Crystal record: CdY2Ag (P4/mmm)

This crystal was derived from MgY2Ag (P4/mmm) by replacing Mg by Cd.

How was it computed?
Our DFT code relaxed the cell in r2SCAN, with our DFT code's soft PAW datasets, plane waves to 500 eV, Gaussian smearing of 0.1 eV. That geometry also served for all-electron LDA+SOC (Elk). A copy was also relaxed with the hybrid HSE06 (our DFT code) and PBEsol (our DFT code).

Computing times, on virtual CPUs of a shared AMD EPYC server
Method | k-points | One run
r2SCAN (our DFT code) | 10×10×5 | 34 s on 1 CPU
r2SCAN (GPAW) | 10×10×5 | not given
PBEsol (our DFT code) | 10×10×5 | 20 s on 1 CPU
LDA+SOC (Elk) | 10×10×5 | not given
r2SCAN+SOC (our DFT code) | 10×10×5 | 75 s on 2 CPUs
HSE06 (our DFT code) | 8×8×4 | 69 s on 2 CPUs
One run is the wall time to compute the 4-atom cell from scratch, at fixed geometry with those k-points, plus any analysis of its bands, orbitals and charges, which differs between methods.

HSE06 tends to make a metal's bands too wide and its moments too large, so a GGA is often nearer to measurement. The density of states is a broadened average over interpolated bands, and can be 20% or more from the value at the Fermi level itself.

Where are the atoms?
data_CdY2Ag
_symmetry_space_group_name_H-M 'P4/mmm'
_symmetry_Int_Tables_number 123
_cell_length_a 3.664
_cell_length_b 3.664
_cell_length_c 7.434
_cell_angle_alpha 90
_cell_angle_beta 90
_cell_angle_gamma 90
loop_
_atom_site_label
_atom_site_fract_x
_atom_site_fract_y
_atom_site_fract_z
Cd1 0.5 0.5 0
Y1 0 0 0.2614
Ag1 0.5 0.5 0.5

What does the calculation predict?
Property | Method and value
Formation energy (eV/atom) | r2SCAN gives −0.372, HSE06 gives −0.380, PBEsol gives −0.356
Volume per atom (Å³) | r2SCAN gives 24.95, HSE06 gives 25.29, PBEsol gives 24.02
Bulk modulus (GPa) | HSE06 gives 62, PBEsol gives 69
Density of states at E_F (states/eV per atom) | r2SCAN gives 0.75, HSE06 gives 0.60, PBEsol gives 1.01, LDA+SOC gives 1.04
Shear modulus (GPa) | PBEsol gives 26
Debye temperature from elasticity (K) | PBEsol gives 226
Highest phonon at Γ (cm⁻¹) | r2SCAN gives 145, HSE06 gives 150, PBEsol gives 144

It has no band gap in r2SCAN. It has none in HSE06 either.

What is known of its stability?
At 0 K, r2SCAN finds no imaginary vibration at the zone centre.